Relaxed structures: Sn2Pt2SSe7

Sheets with different numbers of (001) layers were taken from layered Sn2Pt2SSe7, stacked as in the bulk. Indices refer to the conventional cell of the ordered crystal (Cm). Each sheet stands free in vacuum, and its atoms and in-plane lattice relaxed.

Sn2Pt2SSe7 (Cm), relaxed in rVV10:
{"group": "Cm", "cell": {"a": 13.326, "b": 7.733, "c": 5.587, "beta": 90.9}, "sites": [["Pt", "2a", 0.4985, 0, 0.999], ["Pt", "2a", 0.4999, 0.5, 0.0001], ["S", "2a", 0.3436, 0, 0.751], ["Se", "2a", 0.1574, 0.5, 0.2674], ["Se", "2a", 0.1581, 0, 0.2735], ["Se", "2a", 0.3426, 0.5, 0.7218], ["Se", "4b", 0.0714, 0.2492, 0.7483], ["Se", "4b", 0.4276, 0.25, 0.2502], ["Sn", "4b", 0.251, 0.247, 0.9951]]}

A sheet of Sn2Pt2SSe7 (Cm), 1 layer, relaxed in r2SCAN+rVV10:
12
Lattice="7.4584 -0.0086 0 -3.7099 6.4703 0 0 0 16.08" pbc="T T F"
Se 5.713 1.004 6.53
Se 1.756 1.134 6.632
Se 0.132 4.241 6.552
Se 3.636 4.375 6.632
Pt 0.001 0 8.034
Pt 1.888 3.223 8.028
Sn 3.728 0.013 8.05
Sn 5.588 3.219 8.05
Se 0.123 2.087 9.433
S 3.611 2.223 9.388
Se 1.998 5.319 9.433
Se -1.972 5.462 9.556

A sheet of Sn2Pt2SSe7 (Cm), 1 layer, relaxed in rVV10:
12
Lattice="7.622 -0.0115 0 -3.7936 6.6109 0 0 0 16.08" pbc="T T F"
Se 5.844 1.02 6.499
Se 0.141 4.328 6.522
Se 1.789 1.159 6.604
Se 3.71 4.471 6.604
Pt 0 0 8.035
Pt 1.93 3.291 8.029
Sn 3.809 0.012 8.051
Sn 5.708 3.286 8.051
S 3.683 2.273 9.409
Se 0.129 2.129 9.463
Se 2.044 5.43 9.463
Se -2.024 5.584 9.59

A sheet of Sn2Pt2SSe7 (Cm), 2 layers, relaxed in r2SCAN+rVV10:
24
Lattice="7.4742 -0.0027 0 -3.7126 6.487 0 0 0 21.6414" pbc="T T F"
Se 5.729 1.01 6.411
Se 0.138 4.253 6.436
Se 1.759 1.138 6.517
Se 3.647 4.392 6.517
Sn 3.734 0.021 7.923
Pt 7.47 0 7.919
Pt 1.889 3.237 7.912
Sn 5.597 3.232 7.923
Se 0.119 2.098 9.302
S 3.62 2.233 9.276
Se 1.999 5.34 9.302
Se -1.967 5.474 9.438
Se 5.652 1.055 12.205
Se 0.063 4.297 12.235
Se 1.702 1.18 12.323
Se 3.582 4.421 12.323
Pt 7.41 0.034 13.704
Sn 3.669 0.057 13.741
Pt 1.83 3.272 13.709
Sn 5.533 3.271 13.741
Se 0.054 2.128 15.108
S 3.549 2.274 15.071
Se 1.941 5.381 15.108
Se -2.046 5.52 15.234

A sheet of Sn2Pt2SSe7 (Cm), 2 layers, relaxed in rVV10:
24
Lattice="7.6579 -0.0029 0 -3.804 6.6463 0 0 0 21.6414" pbc="T T F"
Se 5.876 1.031 6.47
Se 0.149 4.353 6.497
Se 1.787 1.174 6.583
Se 3.722 4.509 6.583
Sn 3.82 0.029 8
Pt 7.646 0.004 8.017
Pt 1.93 3.32 8.009
Sn 5.725 3.314 8
Se 0.113 2.153 9.419
S 3.701 2.293 9.385
Se 2.041 5.476 9.419
Se -2.018 5.61 9.556
Se 5.793 1.079 12.087
Se 0.07 4.399 12.123
Se 1.753 1.204 12.206
Se 3.679 4.524 12.206
Pt 7.599 0.031 13.604
Pt 1.884 3.346 13.613
Sn 3.765 0.056 13.667
Sn 5.674 3.348 13.667
Se 0.07 2.169 15.042
S 3.631 2.333 15.003
Se 2.005 5.506 15.042
Se -2.105 5.66 15.177
